Relaxed structures: GeAs11Te18

A second Ge atom was put on As sites at different distances from the first, in Ge-doped As2Te3. All runs used one cell of 30 atoms, in which the atoms and the lattice relaxed.

GeAs11Te18 (Cm), relaxed in rVV10:
{"group": "Cm", "cell": {"a": 14.637, "b": 12.323, "c": 10.188, "beta": 96.17}, "sites": [["As", "2a", 0.116, 0.5, 0.4402], ["As", "2a", 0.3, 0.5, 0.8612], ["As", "2a", 0.3835, 0, 0.5601], ["As", "4b", 0.1155, 0.1668, 0.4402], ["As", "4b", 0.2008, 0.3331, 0.1371], ["As", "4b", 0.2989, 0.1651, 0.8632], ["As", "4b", 0.3835, 0.3331, 0.5593], ["Ge", "2a", 0.2012, 0, 0.1414], ["Te", "2a", 0.0297, 0, 0.2867], ["Te", "2a", 0.1264, 0.5, 0.9612], ["Te", "2a", 0.2197, 0, 0.662], ["Te", "2a", 0.2799, 0.5, 0.3389], ["Te", "2a", 0.3776, 0, 0.0358], ["Te", "2a", 0.4702, 0.5, 0.7138], ["Te", "4b", 0.0303, 0.3334, 0.2848], ["Te", "4b", 0.1248, 0.1677, 0.961], ["Te", "4b", 0.2198, 0.3344, 0.6613], ["Te", "4b", 0.2797, 0.1667, 0.3402], ["Te", "4b", 0.3751, 0.3326, 0.0386], ["Te", "4b", 0.4694, 0.167, 0.7136]]}

GeAs5Te9 (P1), close pair, relaxed in rVV10:
30
Lattice="-6.1801 0.8346 -7.2382 -6.1433 -0.7971 7.2102 -0.0308 10.2289 -0.071" pbc="T T T"
Te -6.177 3.679 -6.855
As -6.176 1.906 -4.365
Te -6.177 7.237 -4.115
Te -8.229 3.849 -3.224
Te -4.142 3.839 -3.203
As -8.271 9.207 -2.976
As -4.142 9.17 -2.953
Te -10.252 0.62 -1.775
Te -6.173 0.642 -1.83
Te -2.071 0.624 -1.788
As -10.3 5.948 -1.754
As -2.087 5.926 -1.718
As -6.19 5.958 -1.721
Te -8.245 7.398 -0.491
Te -4.142 7.397 -0.464
Te -8.217 2.881 0.383
Te -4.117 2.9 0.395
As -10.272 4.321 1.613
As -6.162 4.331 1.645
As -2.051 4.315 1.637
Te -10.289 9.637 1.722
Te -2.068 9.617 1.708
Te -6.21 9.659 1.667
As -8.191 1.072 2.868
Ge -4.11 1.098 2.886
Te -8.233 6.431 3.116
Te -4.107 6.391 3.102
Te -6.175 3.054 4.028
Ge -6.172 8.346 4.245
Te -6.165 6.543 6.735

GeAs5Te9 (Cm), middle pair, relaxed in rVV10:
{"group": "Cm", "cell": {"a": 14.565, "b": 12.349, "c": 10.198, "beta": 96.94}, "sites": [["As", "2a", 0.1129, 0.5, 0.4372], ["As", "2a", 0.3013, 0.5, 0.8616], ["As", "4b", 0.114, 0.1662, 0.4385], ["As", "4b", 0.2008, 0.3349, 0.1341], ["As", "4b", 0.2992, 0.1638, 0.8579], ["As", "4b", 0.3861, 0.3347, 0.5666], ["Ge", "2a", 0.2061, 0, 0.1409], ["Ge", "2a", 0.3821, 0, 0.549], ["Te", "2a", 0.0292, 0, 0.2833], ["Te", "2a", 0.1255, 0.5, 0.9582], ["Te", "2a", 0.2196, 0, 0.6639], ["Te", "2a", 0.2781, 0.5, 0.3398], ["Te", "2a", 0.3798, 0, 0.0349], ["Te", "2a", 0.4706, 0.5, 0.7229], ["Te", "4b", 0.0271, 0.3331, 0.2827], ["Te", "4b", 0.1251, 0.1656, 0.9625], ["Te", "4b", 0.2193, 0.3339, 0.6616], ["Te", "4b", 0.2797, 0.1673, 0.3426], ["Te", "4b", 0.375, 0.3332, 0.0407], ["Te", "4b", 0.4712, 0.1699, 0.717]]}

GeAs5Te9 (Cm), far pair, relaxed in rVV10:
{"group": "Cm", "cell": {"a": 14.63, "b": 12.284, "c": 10.204, "beta": 96.35}, "sites": [["As", "2a", 0.116, 0.5, 0.4396], ["As", "2a", 0.3841, 0, 0.5604], ["As", "4b", 0.1152, 0.1668, 0.4407], ["As", "4b", 0.1999, 0.3343, 0.135], ["As", "4b", 0.3001, 0.1657, 0.865], ["As", "4b", 0.3848, 0.3332, 0.5593], ["Ge", "2a", 0.1993, 0, 0.14], ["Ge", "2a", 0.3006, 0.5, 0.86], ["Te", "2a", 0.0288, 0, 0.2862], ["Te", "2a", 0.1234, 0.5, 0.9621], ["Te", "2a", 0.2203, 0, 0.6618], ["Te", "2a", 0.2797, 0.5, 0.3382], ["Te", "2a", 0.3766, 0, 0.038], ["Te", "2a", 0.4712, 0.5, 0.7139], ["Te", "4b", 0.0295, 0.3334, 0.285], ["Te", "4b", 0.1242, 0.1683, 0.9591], ["Te", "4b", 0.2211, 0.3342, 0.66], ["Te", "4b", 0.2789, 0.1658, 0.34], ["Te", "4b", 0.3758, 0.3317, 0.0409], ["Te", "4b", 0.4705, 0.1666, 0.715]]}
